Relaxed structures: NiAgAl2

One point defect at a time was put into NiAgAl2: Ni-on-Al antisite; Ni-on-Ag antisite. The perfect cell has 32 atoms. Its lattice was held, and the atoms relaxed.

NiAgAl2 (P4/mmm), relaxed in r2SCAN (our DFT code):
{"group": "P4/mmm", "cell": {"a": 2.895, "c": 6.646}, "sites": [["Ag", "1b", 0, 0, 0.5], ["Al", "2h", 0.5, 0.5, 0.2104], ["Ni", "1a", 0, 0, 0]]}

NiAgAl2 (P4/mmm), relaxed in PBEsol (our DFT code):
{"group": "P4/mmm", "cell": {"a": 2.896, "c": 6.575}, "sites": [["Ag", "1b", 0, 0, 0.5], ["Al", "2h", 0.5, 0.5, 0.2125], ["Ni", "1a", 0, 0, 0]]}

NiAgAl2 (P4/mmm), relaxed in SOGGA (VASP):
{"group": "P4/mmm", "cell": {"a": 2.902, "c": 6.488}, "sites": [["Ag", "1b", 0, 0, 0.5], ["Al", "2h", 0.5, 0.5, 0.214], ["Ni", "1a", 0, 0, 0]]}

A neutral Ni-on-Al antisite in NiAgAl2 (P4/mmm), 32-atom cell, relaxed in r2SCAN (our DFT code):
{"group": "I4mm", "cell": {"a": 8.187, "c": 13.291}, "sites": [["Ag", "8d", 0, 0.2465, 0.7506], ["Ag", "8d", 0, 0.2495, 0.2495], ["Al", "2a", 0, 0, 0.0938], ["Al", "2a", 0, 0, 0.3915], ["Al", "2a", 0, 0, 0.6033], ["Al", "4b", 0, 0.5, 0.1076], ["Al", "4b", 0, 0.5, 0.3941], ["Al", "8c", 0.2381, 0.2381, 0.8957], ["Al", "8c", 0.2474, 0.2474, 0.6051], ["Ni", "2a", 0, 0, 0.8987], ["Ni", "8d", 0, 0.2488, 0.4956], ["Ni", "8d", 0, 0.2601, 0.0058]]}

A neutral Ni-on-Al antisite in NiAgAl2 (P4/mmm), 32-atom cell, relaxed in PBEsol (our DFT code):
{"group": "I4mm", "cell": {"a": 8.192, "c": 13.15}, "sites": [["Ag", "8d", 0, 0.246, 0.7503], ["Ag", "8d", 0, 0.2494, 0.2497], ["Al", "2a", 0, 0, 0.094], ["Al", "2a", 0, 0, 0.3905], ["Al", "2a", 0, 0, 0.6039], ["Al", "4b", 0, 0.5, 0.1092], ["Al", "4b", 0, 0.5, 0.3926], ["Al", "8c", 0.2376, 0.2376, 0.8947], ["Al", "8c", 0.2474, 0.2474, 0.6062], ["Ni", "2a", 0, 0, 0.8983], ["Ni", "8d", 0, 0.2494, 0.4955], ["Ni", "8d", 0, 0.2609, 0.006]]}

A neutral Ni-on-Al antisite in NiAgAl2 (P4/mmm), 32-atom cell, relaxed in SOGGA (VASP):
{"group": "I4mm", "cell": {"a": 8.209, "c": 12.977}, "sites": [["Ag", "8d", 0, 0.246, 0.7504], ["Ag", "8d", 0, 0.2491, 0.2498], ["Al", "2a", 0, 0, 0.0951], ["Al", "2a", 0, 0, 0.3905], ["Al", "2a", 0, 0, 0.605], ["Al", "4b", 0, 0.5, 0.1098], ["Al", "4b", 0, 0.5, 0.3916], ["Al", "8c", 0.2389, 0.2389, 0.8938], ["Al", "8c", 0.2479, 0.2479, 0.607], ["Ni", "2a", 0, 0, 0.8975], ["Ni", "8d", 0, 0.2499, 0.4961], ["Ni", "8d", 0, 0.2603, 0.0052]]}

A neutral Ni-on-Ag antisite in NiAgAl2 (P4/mmm), 32-atom cell, relaxed in r2SCAN (our DFT code):
{"group": "I4/mmm", "cell": {"a": 8.187, "c": 13.291}, "sites": [["Ag", "2a", 0, 0, 0], ["Ag", "4c", 0, 0.5, 0], ["Ag", "8h", 0.2465, 0.2465, 0.5], ["Al", "16n", 0, 0.2426, 0.3591], ["Al", "16n", 0, 0.2516, 0.1452], ["Ni", "2b", 0, 0, 0.5], ["Ni", "4d", 0, 0.5, 0.25], ["Ni", "4e", 0, 0, 0.2472], ["Ni", "8f", 0.25, 0.25, 0.25]]}

A neutral Ni-on-Ag antisite in NiAgAl2 (P4/mmm), 32-atom cell, relaxed in PBEsol (our DFT code):
{"group": "I4/mmm", "cell": {"a": 8.192, "c": 13.15}, "sites": [["Ag", "2a", 0, 0, 0], ["Ag", "4c", 0, 0.5, 0], ["Ag", "8h", 0.247, 0.247, 0.5], ["Al", "16n", 0, 0.2426, 0.3602], ["Al", "16n", 0, 0.2516, 0.1441], ["Ni", "2b", 0, 0, 0.5], ["Ni", "4d", 0, 0.5, 0.25], ["Ni", "4e", 0, 0, 0.2473], ["Ni", "8f", 0.25, 0.25, 0.25]]}

A neutral Ni-on-Ag antisite in NiAgAl2 (P4/mmm), 32-atom cell, relaxed in SOGGA (VASP):
{"group": "I4/mmm", "cell": {"a": 8.209, "c": 12.977}, "sites": [["Ag", "2a", 0, 0, 0], ["Ag", "4c", 0, 0.5, 0], ["Ag", "8h", 0.2477, 0.2477, 0.5], ["Al", "16n", 0, 0.2427, 0.361], ["Al", "16n", 0, 0.2515, 0.1436], ["Ni", "2b", 0, 0, 0.5], ["Ni", "4d", 0, 0.5, 0.25], ["Ni", "4e", 0, 0, 0.2478], ["Ni", "8f", 0.25, 0.25, 0.25]]}
